Trigonal Na3SbSeS3 from first principles

This crystal was derived from Na3SbS4 (I-43m) by replacing 25% of the S by Se in an ordered pattern.

How was it computed?
PBE: plane-wave DFT (our DFT code), gave the structure
G0W0@PBEsol: many-body GW (VASP), at the PBE geometry
PET-OMat-S: machine-learned potential, relaxed for itself

Computing times, on virtual CPUs of a shared Intel Xeon (Granite Rapids) server
Method | k-points | One run
PBE (our DFT code) | 5×5×5 | 40 s on 1 CPU
r2SCAN (our DFT code) | 5×5×5 | 25 s on 1 CPU
G0W0@PBEsol (VASP) | 2×2×2 | not given
PET-OMat-S | n/a | under 1 s on 1 CPU
One run is the wall time to compute the 8-atom cell from scratch, at fixed geometry with those k-points, plus any analysis of its bands, orbitals and charges, which differs between methods.

The G0W0@PBEsol gap is rough, as its k-mesh is coarse. The formation energy's elemental references include the S8 molecule.

Where are the atoms?
data_Na3SbSeS3
_symmetry_space_group_name_H-M 'R3m'
_symmetry_Int_Tables_number 160
_cell_length_a 10.206
_cell_length_b 10.206
_cell_length_c 6.601
_cell_angle_alpha 90
_cell_angle_beta 90
_cell_angle_gamma 120
loop_
_atom_site_label
_atom_site_fract_x
_atom_site_fract_y
_atom_site_fract_z
Na1 0.0225 0.5113 0.0227
Se1 0 0 0.6052
S1 0.2505 0.1253 0.113
Sb1 0 0 0.9878

What is known of its stability?
At 0 K, PBE finds almost no stiffness against one strain, though r2SCAN in our DFT code finds no imaginary vibration at the zone centre.

What does the calculation predict?
Property | PBE | G0W0@PBEsol | PET-OMat-S
Band gap (eV) | 1.66 | 3.02 | n/a
Formation energy (eV/atom) | −0.761 | n/a | −0.762
Volume per atom (Å³) | 24.81 | n/a | 24.83
Harmonic-mean hole mass (m_e) | 0.97 | n/a | n/a

In PBE the gap is direct; the valence edge is mainly S p and Se p; the conduction edge is mainly S p and Sb s.

What has been measured?
The measured lattice constant a is 7.271 Å (Xiong et al., 2018; on samples of about this composition whose sites are disordered), while PBE gives 7.355 Å for the parent's cell size.